Relaxed structures: Ta2WMoN4

One point defect at a time was put into Ta2WMoN4: Ta-on-Mo antisite; Ta vacancy (site 2 of 2); W-on-Ta antisite (site 2 of 2). The perfect cell has 32 atoms. Its lattice was held, and the atoms relaxed.

Ta2WMoN4 (P3m1), relaxed in r2SCAN (VASP):
{"group": "P3m1", "cell": {"a": 2.884, "c": 11.622}, "sites": [["Mo", "1a", 0, 0, 0.5014], ["N", "1b", "1/3", "2/3", 0.6242], ["N", "1b", "1/3", "2/3", 0.8703], ["N", "1c", "2/3", "1/3", 0.1359], ["N", "1c", "2/3", "1/3", 0.3676], ["Ta", "1a", 0, 0, 0.0001], ["Ta", "1a", 0, 0, 0.7474], ["W", "1a", 0, 0, 0.2532]]}

Ta2WMoN4 (P3m1), relaxed in PBEsol (Quantum ESPRESSO):
{"group": "P3m1", "cell": {"a": 2.868, "c": 11.509}, "sites": [["Mo", "1a", 0, 0, 0.4994], ["N", "1b", "1/3", "2/3", 0.1293], ["N", "1b", "1/3", "2/3", 0.3767], ["N", "1c", "2/3", "1/3", 0.6305], ["N", "1c", "2/3", "1/3", 0.8652], ["Ta", "1a", 0, 0, 0.2529], ["Ta", "1a", 0, 0, 0.9996], ["W", "1a", 0, 0, 0.7465]]}

A neutral Ta-on-Mo antisite in Ta2WMoN4 (P3m1), 32-atom cell, relaxed in r2SCAN (VASP):
{"group": "P3m1", "cell": {"a": 5.768, "c": 11.622}, "sites": [["Mo", "3d", 0.5042, 0.0084, 0.4992], ["N", "1b", "1/3", "2/3", 0.6318], ["N", "1b", "1/3", "2/3", 0.864], ["N", "1c", "2/3", "1/3", 0.1296], ["N", "1c", "2/3", "1/3", 0.3744], ["N", "3d", 0.1658, 0.3316, 0.3755], ["N", "3d", 0.1669, 0.3338, 0.1291], ["N", "3d", 0.3312, 0.1656, 0.6326], ["N", "3d", 0.3339, 0.167, 0.8645], ["Ta", "1a", 0, 0, 0.2515], ["Ta", "1a", 0, 0, 0.4991], ["Ta", "1a", 0, 0, 0.9998], ["Ta", "3d", 0.0001, 0.5001, 0.0001], ["Ta", "3d", 0.001, 0.5005, 0.2523], ["W", "1a", 0, 0, 0.7481], ["W", "3d", 0, 0.5, 0.7472]]}

A neutral Ta-on-Mo antisite in Ta2WMoN4 (P3m1), 32-atom cell, relaxed in PBEsol (Quantum ESPRESSO):
{"group": "P3m1", "cell": {"a": 5.737, "c": 11.509}, "sites": [["Mo", "3d", 0.5024, 0.0047, 0.4998], ["N", "1b", "1/3", "2/3", 0.6304], ["N", "1b", "1/3", "2/3", 0.8652], ["N", "1c", "2/3", "1/3", 0.129], ["N", "1c", "2/3", "1/3", 0.3757], ["N", "3d", 0.1664, 0.3328, 0.376], ["N", "3d", 0.1669, 0.3338, 0.1286], ["N", "3d", 0.3318, 0.1659, 0.631], ["N", "3d", 0.334, 0.167, 0.8657], ["Ta", "1a", 0, 0, 0.2517], ["Ta", "1a", 0, 0, 0.4999], ["Ta", "1a", 0, 0, 0.9995], ["Ta", "3d", 0.0007, 0.5004, 0.2524], ["Ta", "3d", 0.5001, 0.0002, 0.9997], ["W", "1a", 0, 0, 0.748], ["W", "3d", 0.5, 0, 0.747]]}

A neutral Ta vacancy (site 2 of 2) in Ta2WMoN4 (P3m1), 32-atom cell, relaxed in r2SCAN (VASP):
{"group": "P3m1", "cell": {"a": 5.768, "c": 11.622}, "sites": [["Mo", "1a", 0, 0, 0.4961], ["Mo", "3d", 0.0182, 0.5091, 0.4981], ["N", "1b", "1/3", "2/3", 0.6354], ["N", "1b", "1/3", "2/3", 0.8636], ["N", "1c", "2/3", "1/3", 0.1269], ["N", "1c", "2/3", "1/3", 0.3825], ["N", "3d", 0.166, 0.332, 0.3735], ["N", "3d", 0.1709, 0.3419, 0.1273], ["N", "3d", 0.3323, 0.1662, 0.6348], ["N", "3d", 0.3393, 0.1697, 0.8647], ["Ta", "1a", 0, 0, 0.2431], ["Ta", "3d", 0.0211, 0.5105, 0.002], ["Ta", "3d", 0.5004, 0.0007, 0.25], ["W", "1a", 0, 0, 0.7544], ["W", "3d", 0.5022, 0.0043, 0.749]]}

A neutral Ta vacancy (site 2 of 2) in Ta2WMoN4 (P3m1), 32-atom cell, relaxed in PBEsol (Quantum ESPRESSO):
{"group": "P3m1", "cell": {"a": 5.737, "c": 11.509}, "sites": [["Mo", "1a", 0, 0, 0.497], ["Mo", "3d", 0.0099, 0.5049, 0.4985], ["N", "1b", "1/3", "2/3", 0.6336], ["N", "1b", "1/3", "2/3", 0.8652], ["N", "1c", "2/3", "1/3", 0.1278], ["N", "1c", "2/3", "1/3", 0.381], ["N", "3d", 0.1657, 0.3313, 0.375], ["N", "3d", 0.1714, 0.3427, 0.1271], ["N", "3d", 0.3324, 0.1662, 0.6332], ["N", "3d", 0.3382, 0.1691, 0.8652], ["Ta", "1a", 0, 0, 0.2436], ["Ta", "3d", 0.0003, 0.5001, 0.2506], ["Ta", "3d", 0.0112, 0.5056, 0.0012], ["W", "1a", 0, 0, 0.7536], ["W", "3d", 0.5017, 0.0035, 0.7487]]}

A neutral W-on-Ta antisite (site 2 of 2) in Ta2WMoN4 (P3m1), 32-atom cell, relaxed in r2SCAN (VASP):
{"group": "P3m1", "cell": {"a": 5.768, "c": 11.622}, "sites": [["Mo", "1a", 0, 0, 0.4977], ["Mo", "3d", 0.0161, 0.5081, 0.4987], ["N", "1b", "1/3", "2/3", 0.6338], ["N", "1b", "1/3", "2/3", 0.8646], ["N", "1c", "2/3", "1/3", 0.13], ["N", "1c", "2/3", "1/3", 0.3796], ["N", "3d", 0.1666, 0.3333, 0.3745], ["N", "3d", 0.1667, 0.3334, 0.1285], ["N", "3d", 0.3324, 0.1662, 0.865], ["N", "3d", 0.3341, 0.1671, 0.6322], ["Ta", "1a", 0, 0, 0.2516], ["Ta", "3d", 0.0001, 0.5, 0.0001], ["Ta", "3d", 0.5007, 0.0014, 0.2521], ["W", "1a", 0, 0, 0.7472], ["W", "1a", 0, 0, 0.9997], ["W", "3d", 0.5002, 0.0003, 0.7474]]}

A neutral W-on-Ta antisite (site 2 of 2) in Ta2WMoN4 (P3m1), 32-atom cell, relaxed in PBEsol (Quantum ESPRESSO):
{"group": "P3m1", "cell": {"a": 5.737, "c": 11.509}, "sites": [["Mo", "1a", 0, 0, 0.4993], ["Mo", "3d", 0.0018, 0.5009, 0.4993], ["N", "1b", "1/3", "2/3", 0.6306], ["N", "1b", "1/3", "2/3", 0.8656], ["N", "1c", "2/3", "1/3", 0.1293], ["N", "1c", "2/3", "1/3", 0.3766], ["N", "3d", 0.1662, 0.3323, 0.1282], ["N", "3d", 0.1664, 0.3329, 0.3762], ["N", "3d", 0.3327, 0.1663, 0.8661], ["N", "3d", 0.3331, 0.1666, 0.631], ["Ta", "1a", 0, 0, 0.2523], ["Ta", "3d", 0.0003, 0.5002, 0.9997], ["Ta", "3d", 0.5004, 0.0007, 0.2524], ["W", "1a", 0, 0, 0.7472], ["W", "1a", 0, 0, 0.9994], ["W", "3d", 0.0007, 0.5003, 0.7471]]}
